Relaxed structures: NbMo4Pt2Cu

One point defect at a time was put into NbMo4Pt2Cu: Nb vacancy; Mo-on-Nb antisite; Nb-on-Pt antisite. The perfect cell has 32 atoms. Its lattice was held, and the atoms relaxed.

NbMo4Pt2Cu (P-4m2), relaxed in PBEsol:
{"group": "P-4m2", "cell": {"a": 4.918, "c": 4.993}, "sites": [["Cu", "1d", 0, 0, 0.5], ["Mo", "4k", 0.2475, 0.5, 0.7452], ["Nb", "1a", 0, 0, 0], ["Pt", "2g", 0, 0.5, 0.264]]}

A neutral Nb vacancy in NbMo4Pt2Cu (P-4m2), 32-atom cell, relaxed in r2SCAN:
{"group": "I-4m2", "cell": {"a": 9.885, "c": 10.062}, "sites": [["Cu", "2c", 0, 0.5, 0.25], ["Cu", "2d", 0, 0.5, 0.75], ["Cu", "4e", 0, 0, 0.2302], ["Mo", "16j", 0.1225, 0.2498, 0.3725], ["Mo", "16j", 0.1242, 0.252, 0.8735], ["Nb", "2b", 0, 0, 0.5], ["Nb", "4f", 0, 0.5, 0.5015], ["Pt", "8i", 0, 0.2457, 0.6339], ["Pt", "8i", 0, 0.2501, 0.1279]]}

A neutral Nb vacancy in NbMo4Pt2Cu (P-4m2), 32-atom cell, relaxed in PBEsol:
{"group": "I-4m2", "cell": {"a": 9.836, "c": 9.987}, "sites": [["Cu", "2c", 0, 0.5, 0.25], ["Cu", "2d", 0, 0.5, 0.75], ["Cu", "4e", 0, 0, 0.23], ["Mo", "16j", 0.1229, 0.2496, 0.3724], ["Mo", "16j", 0.1246, 0.2514, 0.8733], ["Nb", "2b", 0, 0, 0.5], ["Nb", "4f", 0, 0.5, 0.5015], ["Pt", "8i", 0, 0.2459, 0.6331], ["Pt", "8i", 0, 0.2506, 0.1271]]}

A neutral Mo-on-Nb antisite in NbMo4Pt2Cu (P-4m2), 32-atom cell, relaxed in r2SCAN:
{"group": "I-4m2", "cell": {"a": 9.885, "c": 10.062}, "sites": [["Cu", "2c", 0, 0.5, 0.25], ["Cu", "2d", 0, 0.5, 0.75], ["Cu", "4e", 0, 0, 0.2477], ["Mo", "2a", 0, 0, 0], ["Mo", "16j", 0.1232, 0.2476, 0.8737], ["Mo", "16j", 0.1236, 0.2496, 0.3731], ["Nb", "2b", 0, 0, 0.5], ["Nb", "4f", 0, 0.5, 0.5003], ["Pt", "8i", 0, 0.2508, 0.6333], ["Pt", "8i", 0, 0.251, 0.1329]]}

A neutral Mo-on-Nb antisite in NbMo4Pt2Cu (P-4m2), 32-atom cell, relaxed in PBEsol:
{"group": "I-4m2", "cell": {"a": 9.836, "c": 9.987}, "sites": [["Cu", "2c", 0, 0.5, 0.25], ["Cu", "2d", 0, 0.5, 0.75], ["Cu", "4e", 0, 0, 0.2479], ["Mo", "2a", 0, 0, 0], ["Mo", "16j", 0.1234, 0.2477, 0.8736], ["Mo", "16j", 0.1238, 0.2496, 0.373], ["Nb", "2b", 0, 0, 0.5], ["Nb", "4f", 0, 0.5, 0.5003], ["Pt", "8i", 0, 0.2508, 0.6324], ["Pt", "8i", 0, 0.2508, 0.132]]}

A neutral Nb-on-Pt antisite in NbMo4Pt2Cu (P-4m2), 32-atom cell, relaxed in r2SCAN:
{"group": "Imm2", "cell": {"a": 9.885, "b": 9.885, "c": 10.062}, "sites": [["Cu", "4d", 0, 0.2412, 0.2498], ["Cu", "4d", 0, 0.2443, 0.7494], ["Mo", "4c", 0.1231, 0, 0.8762], ["Mo", "4c", 0.1239, 0, 0.3752], ["Mo", "4c", 0.1246, 0.5, 0.3691], ["Mo", "4c", 0.1246, 0.5, 0.8729], ["Mo", "8e", 0.2478, 0.1266, 0.6263], ["Mo", "8e", 0.2488, 0.1258, 0.1285], ["Nb", "2a", 0, 0, 0.6248], ["Nb", "4d", 0, 0.2553, 0.0006], ["Nb", "4d", 0, 0.265, 0.4972], ["Pt", "2a", 0, 0, 0.1315], ["Pt", "2b", 0, 0.5, 0.1332], ["Pt", "2b", 0, 0.5, 0.6366], ["Pt", "8e", 0.25, 0.2499, 0.8685]]}

A neutral Nb-on-Pt antisite in NbMo4Pt2Cu (P-4m2), 32-atom cell, relaxed in PBEsol:
{"group": "Imm2", "cell": {"a": 9.836, "b": 9.836, "c": 9.987}, "sites": [["Cu", "4d", 0, 0.2414, 0.2498], ["Cu", "4d", 0, 0.2447, 0.7494], ["Mo", "4c", 0.123, 0, 0.8759], ["Mo", "4c", 0.1239, 0, 0.3746], ["Mo", "4c", 0.1245, 0.5, 0.8731], ["Mo", "4c", 0.1246, 0.5, 0.3695], ["Mo", "8e", 0.248, 0.1262, 0.6261], ["Mo", "8e", 0.2487, 0.1257, 0.1286], ["Nb", "2a", 0, 0, 0.6247], ["Nb", "4d", 0, 0.2547, 0.0007], ["Nb", "4d", 0, 0.2643, 0.4973], ["Pt", "2a", 0, 0, 0.1308], ["Pt", "2b", 0, 0.5, 0.1327], ["Pt", "2b", 0, 0.5, 0.6356], ["Pt", "8e", 0.2499, 0.2498, 0.8692]]}
